Relaxed structures: V2Co4PtGeSi4

Hydrostatic pressure was applied to V2Co4PtGeSi4. The atoms and the lattice relaxed at each pressure.

V2Co4PtGeSi4 (I4mm), spin-polarized, relaxed in r2SCAN (VASP):
{"group": "I4mm", "cell": {"a": 3.804, "c": 19.441}, "sites": [["Co", "4b", 0, 0.5, 0.3541], ["Co", "4b", 0, 0.5, 0.495], ["Ge", "2a", 0, 0, 0.7642], ["Pt", "2a", 0, 0, 0.2526], ["Si", "2a", 0, 0, 0.0665], ["Si", "2a", 0, 0, 0.4183], ["Si", "2a", 0, 0, 0.5674], ["Si", "2a", 0, 0, 0.9209], ["V", "4b", 0, 0.5, 0.1559]]}

V2Co4PtGeSi4 (I4mm), at 2.5 GPa, spin-polarized, relaxed in r2SCAN (VASP):
{"group": "I4mm", "cell": {"a": 3.789, "c": 19.371}, "sites": [["Co", "4b", 0, 0.5, 0.3539], ["Co", "4b", 0, 0.5, 0.4949], ["Ge", "2a", 0, 0, 0.7641], ["Pt", "2a", 0, 0, 0.2527], ["Si", "2a", 0, 0, 0.0667], ["Si", "2a", 0, 0, 0.4183], ["Si", "2a", 0, 0, 0.5675], ["Si", "2a", 0, 0, 0.9209], ["V", "4b", 0, 0.5, 0.156]]}

V2Co4PtGeSi4 (I4mm), at 2.5 GPa, spin-polarized, relaxed in PBEsol (VASP) (doubtful: the cells may be in different spin or electronic states, so their differences needn't come from the stated change):
{"group": "I4mm", "cell": {"a": 3.695, "c": 20.114}, "sites": [["Co", "4b", 0, 0.5, 0.3522], ["Co", "4b", 0, 0.5, 0.4934], ["Ge", "2a", 0, 0, 0.7638], ["Pt", "2a", 0, 0, 0.2529], ["Si", "2a", 0, 0, 0.068], ["Si", "2a", 0, 0, 0.4185], ["Si", "2a", 0, 0, 0.569], ["Si", "2a", 0, 0, 0.9206], ["V", "4b", 0, 0.5, 0.158]]}

V2Co4PtGeSi4 (I4mm), at 5 GPa, spin-polarized, relaxed in r2SCAN (VASP):
{"group": "I4mm", "cell": {"a": 3.776, "c": 19.306}, "sites": [["Co", "4b", 0, 0.5, 0.3537], ["Co", "4b", 0, 0.5, 0.4949], ["Ge", "2a", 0, 0, 0.764], ["Pt", "2a", 0, 0, 0.2528], ["Si", "2a", 0, 0, 0.0668], ["Si", "2a", 0, 0, 0.4184], ["Si", "2a", 0, 0, 0.5676], ["Si", "2a", 0, 0, 0.9209], ["V", "4b", 0, 0.5, 0.1561]]}

V2Co4PtGeSi4 (I4mm), at 5 GPa, spin-polarized, relaxed in PBEsol (VASP) (doubtful: the cells may be in different spin or electronic states, so their differences needn't come from the stated change):
{"group": "I4mm", "cell": {"a": 3.682, "c": 20.051}, "sites": [["Co", "4b", 0, 0.5, 0.352], ["Co", "4b", 0, 0.5, 0.4934], ["Ge", "2a", 0, 0, 0.7637], ["Pt", "2a", 0, 0, 0.253], ["Si", "2a", 0, 0, 0.0681], ["Si", "2a", 0, 0, 0.4186], ["Si", "2a", 0, 0, 0.5691], ["Si", "2a", 0, 0, 0.9206], ["V", "4b", 0, 0.5, 0.158]]}

V2Co4PtGeSi4 (I4mm), at 7.5 GPa, spin-polarized, relaxed in r2SCAN (VASP):
{"group": "I4mm", "cell": {"a": 3.763, "c": 19.244}, "sites": [["Co", "4b", 0, 0.5, 0.3536], ["Co", "4b", 0, 0.5, 0.4949], ["Ge", "2a", 0, 0, 0.7639], ["Pt", "2a", 0, 0, 0.2529], ["Si", "2a", 0, 0, 0.0669], ["Si", "2a", 0, 0, 0.4184], ["Si", "2a", 0, 0, 0.5677], ["Si", "2a", 0, 0, 0.9209], ["V", "4b", 0, 0.5, 0.1561]]}

V2Co4PtGeSi4 (I4mm), at 7.5 GPa, spin-polarized, relaxed in PBEsol (VASP) (doubtful: the cells may be in different spin or electronic states, so their differences needn't come from the stated change):
{"group": "I4mm", "cell": {"a": 3.669, "c": 19.992}, "sites": [["Co", "4b", 0, 0.5, 0.3518], ["Co", "4b", 0, 0.5, 0.4935], ["Ge", "2a", 0, 0, 0.7636], ["Pt", "2a", 0, 0, 0.2531], ["Si", "2a", 0, 0, 0.0682], ["Si", "2a", 0, 0, 0.4186], ["Si", "2a", 0, 0, 0.5692], ["Si", "2a", 0, 0, 0.9206], ["V", "4b", 0, 0.5, 0.1581]]}

V2Co4PtGeSi4 (I4mm), at 10 GPa, spin-polarized, relaxed in r2SCAN (VASP):
{"group": "I4mm", "cell": {"a": 3.751, "c": 19.186}, "sites": [["Co", "4b", 0, 0.5, 0.3534], ["Co", "4b", 0, 0.5, 0.4949], ["Ge", "2a", 0, 0, 0.7638], ["Pt", "2a", 0, 0, 0.253], ["Si", "2a", 0, 0, 0.067], ["Si", "2a", 0, 0, 0.4185], ["Si", "2a", 0, 0, 0.5678], ["Si", "2a", 0, 0, 0.9208], ["V", "4b", 0, 0.5, 0.1562]]}

V2Co4PtGeSi4 (I4mm), at 10 GPa, spin-polarized, relaxed in PBEsol (VASP) (doubtful: the cells may be in different spin or electronic states, so their differences needn't come from the stated change):
{"group": "I4mm", "cell": {"a": 3.658, "c": 19.935}, "sites": [["Co", "4b", 0, 0.5, 0.3517], ["Co", "4b", 0, 0.5, 0.4935], ["Ge", "2a", 0, 0, 0.7634], ["Pt", "2a", 0, 0, 0.2531], ["Si", "2a", 0, 0, 0.0683], ["Si", "2a", 0, 0, 0.4186], ["Si", "2a", 0, 0, 0.5692], ["Si", "2a", 0, 0, 0.9206], ["V", "4b", 0, 0.5, 0.1581]]}
